Relaxed structures: WMo

In WMo, every Mo atom was replaced by Nb or Ru. Each began in the structure of WMo, and the atoms and the lattice relaxed within its symmetry.

WNb (R3), relaxed in r2SCAN:
{"group": "R3", "cell": {"a": 7.308, "c": 8.929}, "sites": [["Nb", "3a", 0, 0, 0.5054], ["Nb", "9b", 0.0855, 0.4187, 0.9159], ["W", "3a", 0, 0, 0.9937], ["W", "9b", 0.0032, 0.748, 0.751]]}

WNb (R3), relaxed in PBEsol:
{"group": "R3", "cell": {"a": 7.259, "c": 8.869}, "sites": [["Nb", "3a", 0, 0, 0.5048], ["Nb", "9b", 0.0851, 0.4184, 0.916], ["W", "3a", 0, 0, 0.9942], ["W", "9b", 0.0032, 0.7483, 0.751]]}

WRu (R3), relaxed in r2SCAN:
{"group": "R3", "cell": {"a": 6.994, "c": 8.48}, "sites": [["Ru", "3a", 0, 0, 0.503], ["Ru", "9b", 0.0902, 0.4224, 0.9118], ["W", "3a", 0, 0, 0.0044], ["W", "9b", 0.0908, 0.6795, 0.4191]]}

WRu (R3), relaxed in PBEsol:
{"group": "R3", "cell": {"a": 6.958, "c": 8.462}, "sites": [["Ru", "3a", 0, 0, 0.5023], ["Ru", "9b", 0.0902, 0.4217, 0.9123], ["W", "3a", 0, 0, 0.0044], ["W", "9b", 0.0904, 0.6789, 0.4188]]}

WRu (R3), held on the lattice of WMo, relaxed in r2SCAN:
{"group": "R3", "cell": {"a": 7.13, "c": 8.728}, "sites": [["Ru", "3a", 0, 0, 0.5045], ["Ru", "9b", 0.0938, 0.4247, 0.9114], ["W", "3a", 0, 0, 0.0041], ["W", "9b", 0.0917, 0.6816, 0.419]]}

WRu (R3), held on the lattice of WMo, relaxed in PBEsol:
{"group": "R3", "cell": {"a": 7.092, "c": 8.683}, "sites": [["Ru", "3a", 0, 0, 0.5036], ["Ru", "9b", 0.0935, 0.4238, 0.9118], ["W", "3a", 0, 0, 0.004], ["W", "9b", 0.0912, 0.6811, 0.419]]}
